GdAgSSe (I41md)

The starting structure is that of GdAgSe2 (I4_1md), with half of the Se replaced by S in one ordered arrangement.

Method
VASP relaxed the cell in PBEsol, with PBE PAW potentials (S, Se, Ag, Gd), a 520 eV cutoff, Gaussian smearing of 0.02 eV. A copy was also relaxed with the machine-learned potential SevenNet-l3i5.

Computing times, on virtual CPUs of a shared server
Method | k-points | One run
PBEsol (VASP) | 6×6×6 | 7 min on 16 CPUs
SevenNet-l3i5 | n/a | under 1 s on 1 CPU
One run is the wall time to compute the 8-atom cell from scratch, at fixed geometry with those k-points, plus any analysis of its bands, orbitals and charges, which differs between methods.

A machine-learned potential finds that this structure, once disturbed, distorts and gains at least 21 meV per atom. The formation energy's elemental references include the S8 molecule. PBEsol: Without U the 4f levels lie too near the Fermi level. The spins were started parallel, and another order may lie lower.

Structure
Tetragonal, I41md (No. 109), with a = 5.514 Å, c = 11.954 Å
S 4a (0, 0, 0.9856)
Se 4a (0, 0, 0.5159)
Ag 4a (0, 0, 0.2016)
Gd 4a (0, 0, 0.7569)

Gd has 3 S at 2.73 to 2.77 and 3 Se at 2.76 to 2.88 Å; Ag has 3 S at 2.58 to 2.79 and 2 Se at 2.86 Å.

Properties
Method | Band gap (eV) | Formation energy (eV/atom) | Spin moment per atom (μB) | Volume per atom (Å³)
PBEsol | 0.66 | −1.245 | 1.75 | 22.71
SevenNet-l3i5 | n/a | −1.263 | n/a | 24.16

In PBEsol the valence edge is mainly Ag d, S p and Se p; the conduction edge is mainly Gd f.

Stability
At 0 K, SevenNet-l3i5 finds a vibration that is very soft or unstable.